Relaxed structures: Sr3V2O8

In Sr3V2O8, one Sr atom in 6 (10-fold site) was replaced by Rh or Ir. All runs used one cell of 26 atoms, in which the atoms and the lattice relaxed.

Sr3V2O8 (R-3m), relaxed in r2SCAN+D3(BJ):
{"group": "R-3m", "cell": {"a": 5.577, "c": 20.081}, "sites": [["O", "6c", 0, 0, 0.3218], ["O", "18h", 0.0005, 0.5002, 0.2317], ["Sr", "3a", 0, 0, 0], ["Sr", "6c", 0, 0, 0.202], ["V", "6c", 0, 0, 0.406]]}

Rh substituting for Sr (10-fold site) in Sr3V2O8 (R-3m), 1 in 6, spin-polarized, relaxed in HSE06:
26
Lattice="2.823 4.8896 0 -2.823 4.8896 0 -2.823 -1.6299 12.9649" pbc="T T T"
Sr -2.823 4.89 0.062
O 0 6.52 0.265
V 0 3.26 1.546
O 0 1.633 2.086
O -1.409 4.073 2.086
O 1.409 4.073 2.086
Sr 0 6.52 2.696
Rh -2.823 4.89 3.847
O -1.395 2.455 4.528
O 0 4.87 4.528
O -1.428 7.344 4.528
V 0 3.26 5.06
O -2.823 4.89 5.995
Sr 0 6.52 6.393
O 0 3.26 6.733
V -2.823 4.89 7.719
O -1.366 0.789 8.346
O -2.823 3.312 8.346
O -1.457 5.678 8.346
Sr 0 3.26 9.042
Sr -2.823 1.63 10.392
O -4.219 4.084 11.009
O -1.427 4.084 11.009
O -2.823 6.501 11.009
V -2.823 4.89 11.565
O -2.823 1.63 12.837

Rh substituting for Sr (10-fold site) in Sr3V2O8 (R-3m), 1 in 6, spin-polarized, relaxed in PBEsol:
26
Lattice="2.7974 4.8452 0 -2.7974 4.8452 0 -2.7974 -1.6151 12.899" pbc="T T T"
Sr -2.797 4.845 0.065
O 0 6.46 0.283
V 0 3.23 1.564
O 0 1.589 2.108
O -1.421 4.051 2.108
O 1.421 4.051 2.108
Sr 0 6.46 2.689
Rh -2.797 4.845 3.799
O -1.401 2.421 4.494
O 0 4.848 4.494
O -1.396 7.266 4.494
V 0 3.23 5.026
O -2.797 4.845 5.91
Sr 0 6.46 6.355
O 0 3.23 6.713
V -2.797 4.845 7.66
O -1.37 0.791 8.311
O -2.797 3.264 8.311
O -1.428 5.636 8.311
Sr 0 3.23 8.995
Sr -2.797 1.615 10.338
O -4.2 4.035 10.942
O -1.395 4.035 10.942
O -2.797 6.465 10.942
V -2.797 4.845 11.503
O -2.797 1.615 12.771

Rh substituting for Sr (10-fold site) in Sr3V2O8 (R-3m), 1 in 6, spin-polarized, relaxed in r2SCAN:
26
Lattice="2.8091 4.8655 0 -2.8091 4.8655 0 -2.8091 -1.6218 13.0358" pbc="T T T"
Sr -2.809 4.866 0.062
O 0 6.487 0.27
V 0 3.244 1.559
O 0 1.61 2.11
O -1.414 4.06 2.11
O 1.414 4.06 2.11
Sr 0 6.487 2.698
Rh -2.809 4.866 3.875
O -1.4 2.435 4.541
O 0 4.861 4.541
O -1.409 7.301 4.541
V 0 3.244 5.081
O -2.809 4.866 6.024
Sr 0 6.487 6.43
O 0 3.244 6.769
V -2.809 4.866 7.766
O -1.372 0.792 8.406
O -2.809 3.281 8.406
O -1.437 5.658 8.406
Sr 0 3.244 9.084
Sr -2.809 1.622 10.455
O -4.21 4.057 11.059
O -1.409 4.057 11.059
O -2.809 6.483 11.059
V -2.809 4.866 11.625
O -2.809 1.622 12.902

Rh substituting for Sr (10-fold site) in Sr3V2O8 (R-3m), 1 in 6, spin-polarized, relaxed in r2SCAN+D3(BJ):
26
Lattice="2.7928 4.8372 0 -2.7928 4.8372 0 -2.7928 -1.6124 13.0157" pbc="T T T"
Sr -2.793 4.837 0.061
O 0 6.45 0.272
V 0 3.225 1.555
O 0 1.596 2.11
O -1.411 4.039 2.11
O 1.411 4.039 2.11
Sr 0 6.45 2.688
Rh -2.793 4.837 3.869
O -1.397 2.418 4.53
O 0 4.838 4.53
O -1.396 7.256 4.53
V 0 3.225 5.071
O -2.793 4.837 6.016
Sr 0 6.45 6.422
O 0 3.225 6.759
V -2.793 4.837 7.757
O -1.369 0.79 8.399
O -2.793 3.256 8.399
O -1.424 5.628 8.399
Sr 0 3.225 9.068
Sr -2.793 1.612 10.439
O -4.19 4.031 11.039
O -1.396 4.031 11.039
O -2.793 6.45 11.039
V -2.793 4.837 11.607
O -2.793 1.612 12.879

Ir substituting for Sr (10-fold site) in Sr3V2O8 (R-3m), 1 in 6, spin-polarized, relaxed in HSE06:
26
Lattice="2.832 4.9051 0 -2.832 4.9051 0 -2.832 -1.635 12.9168" pbc="T T T"
Sr -2.832 4.905 0.066
O 0 6.54 0.269
V 0 3.27 1.545
O 0 1.638 2.08
O -1.414 4.086 2.08
O 1.414 4.086 2.08
Sr 0 6.54 2.71
Ir -2.832 4.905 3.838
O -1.396 2.464 4.526
O 0 4.882 4.526
O -1.436 7.369 4.526
V 0 3.27 5.051
O -2.832 4.905 5.927
Sr 0 6.54 6.363
O 0 3.27 6.724
V -2.832 4.905 7.666
O -1.363 0.787 8.3
O -2.832 3.331 8.3
O -1.469 5.692 8.3
Sr 0 3.27 9.019
Sr -2.832 1.635 10.351
O -4.229 4.098 10.968
O -1.434 4.098 10.968
O -2.832 6.519 10.968
V -2.832 4.905 11.523
O -2.832 1.635 12.788

Ir substituting for Sr (10-fold site) in Sr3V2O8 (R-3m), 1 in 6, spin-polarized, relaxed in PBEsol:
26
Lattice="2.8067 4.8614 0 -2.8067 4.8614 0 -2.8067 -1.6205 12.8266" pbc="T T T"
Sr -2.807 4.861 0.07
O 0 6.482 0.288
V 0 3.241 1.575
O 0 1.587 2.115
O -1.432 4.068 2.115
O 1.432 4.068 2.115
Sr 0 6.482 2.698
Ir -2.807 4.861 3.768
O -1.403 2.431 4.481
O 0 4.861 4.481
O -1.404 7.292 4.481
V 0 3.241 5.005
O -2.807 4.861 5.806
Sr 0 6.482 6.313
O 0 3.241 6.691
V -2.807 4.861 7.581
O -1.366 0.789 8.242
O -2.807 3.284 8.242
O -1.441 5.65 8.242
Sr 0 3.241 8.954
Sr -2.807 1.62 10.277
O -4.212 4.05 10.881
O -1.402 4.05 10.881
O -2.807 6.484 10.881
V -2.807 4.861 11.439
O -2.807 1.62 12.709

Ir substituting for Sr (10-fold site) in Sr3V2O8 (R-3m), 1 in 6, spin-polarized, relaxed in r2SCAN:
26
Lattice="2.8179 4.8807 0 -2.8179 4.8807 0 -2.8179 -1.6269 12.9846" pbc="T T T"
Sr -2.818 4.881 0.066
O 0 6.508 0.273
V 0 3.254 1.559
O 0 1.614 2.106
O -1.42 4.074 2.106
O 1.42 4.074 2.106
Sr 0 6.508 2.707
Ir -2.818 4.881 3.872
O -1.402 2.444 4.538
O 0 4.873 4.538
O -1.416 7.325 4.538
V 0 3.254 5.069
O -2.818 4.881 5.952
Sr 0 6.508 6.401
O 0 3.254 6.757
V -2.818 4.881 7.71
O -1.369 0.791 8.357
O -2.818 3.3 8.357
O -1.449 5.671 8.357
Sr 0 3.254 9.058
Sr -2.818 1.627 10.409
O -4.22 4.071 11.015
O -1.415 4.071 11.015
O -2.818 6.5 11.015
V -2.818 4.881 11.579
O -2.818 1.627 12.851

Ir substituting for Sr (10-fold site) in Sr3V2O8 (R-3m), 1 in 6, spin-polarized, relaxed in r2SCAN+D3(BJ):
26
Lattice="2.8019 4.853 0 -2.8019 4.853 0 -2.8019 -1.6177 12.9647" pbc="T T T"
Sr -2.802 4.853 0.064
O 0 6.471 0.275
V 0 3.235 1.556
O 0 1.599 2.105
O -1.417 4.053 2.105
O 1.417 4.053 2.105
Sr 0 6.471 2.697
Ir -2.802 4.853 3.864
O -1.399 2.428 4.527
O 0 4.851 4.527
O -1.403 7.281 4.527
V 0 3.235 5.059
O -2.802 4.853 5.945
Sr 0 6.471 6.393
O 0 3.235 6.746
V -2.802 4.853 7.702
O -1.366 0.789 8.35
O -2.802 3.275 8.35
O -1.435 5.642 8.35
Sr 0 3.235 9.041
Sr -2.802 1.618 10.394
O -4.201 4.045 10.996
O -1.403 4.045 10.996
O -2.802 6.468 10.996
V -2.802 4.853 11.561
O -2.802 1.618 12.828
